Computed properties of Pd3AuCu4 (Pmm2)

The starting structure is that of AuCu3 (Pm-3m), with 1/2 of the Au replaced by Pd and 1/3 of the Cu replaced by Pd in one ordered arrangement.

We optimised the atoms and lattice with plane-wave PBEsol in Quantum ESPRESSO, keeping the symmetry. For comparison we relaxed it with the machine-learned potential PET-OMat-S.

Computing times, on virtual CPUs of a shared server
Method | k-points | One run
PBEsol (Quantum ESPRESSO) | 9×7×7 | 2.1 min on 8 CPUs
r2SCAN (VASP) | 9×7×7 | not given
PET-OMat-S | n/a | under 1 s on 1 CPU
One run is the wall time to compute the 8-atom cell from scratch, at fixed geometry with those k-points, plus any analysis of its bands, orbitals and charges, which differs between methods.

The density of states is a broadened average over interpolated bands, and can be 20% or more from the value at the Fermi level itself. The k-mesh alone can make changes of about 3% in the density of states, so its trend here is hardly resolved. A review of the runs doubts the density of states, as the k-mesh, or the interpolation on it, may be too coarse.

The crystal is orthorhombic, Pmm2 (No. 25), with a = 3.810 Å, b = 5.316 Å, c = 5.273 Å. Its sites are Cu 1a (0, 0, 0.509), 2h (1/2, 0.254, 0.252), 1b (0, 1/2, 0.991); Pd 2h (1/2, 0.251, 0.748), 1b (0, 1/2, 0.476); Au 1a (0, 0, 0.025).

Property | PBEsol | PET-OMat-S
Formation energy (eV/atom) | −0.091 | −0.106
Volume per atom (Å³) | 13.35 | 13.99
Bulk modulus (GPa) | n/a | 151
Density of states at E_F (states/eV per atom) | 0.41 | n/a

It has no band gap in PBEsol, and the states at the Fermi level are mainly Pd d and Cu d.

At 0 K, PET-OMat-S finds no imaginary vibration in a supercell of 64 atoms.